Relaxed structures: Y3Au3Sb4

One point defect at a time was put into Y3Au3Sb4: Y vacancy; Sb vacancy; Au-on-Sb antisite. The perfect cell has 40 atoms. Its lattice was held, and the atoms relaxed.

Y3Au3Sb4 (I-43d), relaxed in r2SCAN (VASP):
{"group": "I-43d", "cell": {"a": 9.906}, "sites": [["Au", "12a", 0, 0.25, 0.375], ["Sb", "16c", 0.0864, 0.4136, 0.5864], ["Y", "12b", 0, 0.25, 0.875]]}

Y3Au3Sb4 (I-43d), relaxed in PBEsol (VASP):
{"group": "I-43d", "cell": {"a": 9.797}, "sites": [["Au", "12a", 0, 0.25, 0.375], ["Sb", "16c", 0.0886, 0.4114, 0.5886], ["Y", "12b", 0, 0.25, 0.875]]}

A neutral Y vacancy in Y3Au3Sb4 (I-43d), 40-atom cell, relaxed in r2SCAN (VASP):
{"group": "P-4", "cell": {"a": 9.906, "c": 9.906}, "sites": [["Au", "1b", 0, 0, 0.5], ["Au", "1c", 0.5, 0.5, 0], ["Au", "2g", 0, 0.5, 0.7518], ["Au", "4h", 0.1236, 0.7485, 0.1244], ["Au", "4h", 0.252, 0.3802, 0.3742], ["Sb", "4h", 0.085, 0.1619, 0.2902], ["Sb", "4h", 0.086, 0.3342, 0.9598], ["Sb", "4h", 0.1658, 0.5845, 0.5426], ["Sb", "4h", 0.3334, 0.587, 0.2093], ["Y", "1a", 0, 0, 0], ["Y", "2g", 0, 0.5, 0.2543], ["Y", "4h", 0.1279, 0.2531, 0.6233], ["Y", "4h", 0.252, 0.6238, 0.8737]]}

A neutral Y vacancy in Y3Au3Sb4 (I-43d), 40-atom cell, relaxed in PBEsol (VASP):
{"group": "P-4", "cell": {"a": 9.797, "c": 9.797}, "sites": [["Au", "1b", 0, 0, 0.5], ["Au", "1c", 0.5, 0.5, 0], ["Au", "2g", 0, 0.5, 0.753], ["Au", "4h", 0.1246, 0.7482, 0.1254], ["Au", "4h", 0.2529, 0.3799, 0.3745], ["Sb", "4h", 0.0884, 0.1596, 0.2871], ["Sb", "4h", 0.0893, 0.3381, 0.9648], ["Sb", "4h", 0.163, 0.5871, 0.5403], ["Sb", "4h", 0.3383, 0.5896, 0.2141], ["Y", "1a", 0, 0, 0], ["Y", "2g", 0, 0.5, 0.2554], ["Y", "4h", 0.1262, 0.2526, 0.6236], ["Y", "4h", 0.2517, 0.6243, 0.8749]]}

A neutral Sb vacancy in Y3Au3Sb4 (I-43d), 40-atom cell, spin-polarized, relaxed in r2SCAN (VASP):
{"group": "R3", "cell": {"a": 14.01, "c": 17.158}, "sites": [["Au", "9b", 0.1651, 0.7063, 0.2083], ["Au", "9b", 0.1667, 0.7071, 0.7065], ["Au", "9b", 0.1676, 0.4611, 0.958], ["Au", "9b", 0.1704, 0.4647, 0.4604], ["Sb", "3a", 0, 0, 0.0828], ["Sb", "3a", 0, 0, 0.3381], ["Sb", "3a", 0, 0, 0.5872], ["Sb", "9b", 0.1093, 0.7185, 0.0544], ["Sb", "9b", 0.1101, 0.3903, 0.8045], ["Sb", "9b", 0.1109, 0.3916, 0.305], ["Sb", "9b", 0.1122, 0.7153, 0.5526], ["Y", "9b", 0.0404, 0.8318, 0.2074], ["Y", "9b", 0.0404, 0.2139, 0.9586], ["Y", "9b", 0.041, 0.2098, 0.4595], ["Y", "9b", 0.0417, 0.8334, 0.7093]]}

A neutral Sb vacancy in Y3Au3Sb4 (I-43d), 40-atom cell, spin-polarized, relaxed in PBEsol (VASP):
{"group": "R3", "cell": {"a": 13.855, "c": 16.969}, "sites": [["Au", "9b", 0.1654, 0.7068, 0.2079], ["Au", "9b", 0.167, 0.7071, 0.7066], ["Au", "9b", 0.1673, 0.4609, 0.9582], ["Au", "9b", 0.1717, 0.4658, 0.4608], ["Sb", "3a", 0, 0, 0.0863], ["Sb", "3a", 0, 0, 0.341], ["Sb", "3a", 0, 0, 0.5887], ["Sb", "9b", 0.1075, 0.7153, 0.0535], ["Sb", "9b", 0.1083, 0.391, 0.804], ["Sb", "9b", 0.1096, 0.7119, 0.5521], ["Sb", "9b", 0.1098, 0.3933, 0.3045], ["Y", "9b", 0.0403, 0.8319, 0.2076], ["Y", "9b", 0.0406, 0.2136, 0.9587], ["Y", "9b", 0.0415, 0.2108, 0.4594], ["Y", "9b", 0.0422, 0.8334, 0.7084]]}

A neutral Au-on-Sb antisite in Y3Au3Sb4 (I-43d), 40-atom cell, relaxed in r2SCAN (VASP):
{"group": "R3", "cell": {"a": 14.01, "c": 17.158}, "sites": [["Au", "3a", 0, 0, 0.8154], ["Au", "9b", 0.1613, 0.4534, 0.4611], ["Au", "9b", 0.1654, 0.7075, 0.2107], ["Au", "9b", 0.1664, 0.7088, 0.7068], ["Au", "9b", 0.1679, 0.4595, 0.9586], ["Sb", "3a", 0, 0, 0.0809], ["Sb", "3a", 0, 0, 0.3365], ["Sb", "3a", 0, 0, 0.5877], ["Sb", "9b", 0.1089, 0.718, 0.0555], ["Sb", "9b", 0.1092, 0.3898, 0.3058], ["Sb", "9b", 0.1112, 0.3937, 0.8043], ["Sb", "9b", 0.1114, 0.7172, 0.5537], ["Y", "9b", 0.0403, 0.2056, 0.4593], ["Y", "9b", 0.0404, 0.8342, 0.7128], ["Y", "9b", 0.0416, 0.8332, 0.2075], ["Y", "9b", 0.0424, 0.2117, 0.9569]]}

A neutral Au-on-Sb antisite in Y3Au3Sb4 (I-43d), 40-atom cell, relaxed in PBEsol (VASP):
{"group": "R3", "cell": {"a": 13.855, "c": 16.969}, "sites": [["Au", "3a", 0, 0, 0.821], ["Au", "9b", 0.1624, 0.4537, 0.4605], ["Au", "9b", 0.1655, 0.7076, 0.2104], ["Au", "9b", 0.1667, 0.7093, 0.7071], ["Au", "9b", 0.1676, 0.459, 0.9589], ["Sb", "3a", 0, 0, 0.084], ["Sb", "3a", 0, 0, 0.339], ["Sb", "3a", 0, 0, 0.5898], ["Sb", "9b", 0.1066, 0.7143, 0.0546], ["Sb", "9b", 0.1074, 0.3916, 0.3048], ["Sb", "9b", 0.109, 0.3948, 0.8038], ["Sb", "9b", 0.1096, 0.714, 0.553], ["Y", "9b", 0.0402, 0.206, 0.4593], ["Y", "9b", 0.0414, 0.8352, 0.7121], ["Y", "9b", 0.0415, 0.8332, 0.2078], ["Y", "9b", 0.0427, 0.2103, 0.9564]]}
